Relaxed structures: LiAg2Sn

Films of LiAg2Sn with (110) faces were cut to different thicknesses. Each has the bulk's composition, and bare surfaces. The in-plane lattice was held at the bulk's, and all atoms relaxed.

LiAg2Sn (Fm-3m), relaxed in PBEsol (Quantum ESPRESSO):
{"group": "Fm-3m", "cell": {"a": 6.529}, "sites": [["Ag", "8c", 0.25, 0.25, 0.25], ["Li", "4a", 0, 0, 0], ["Sn", "4b", 0, 0, 0.5]]}
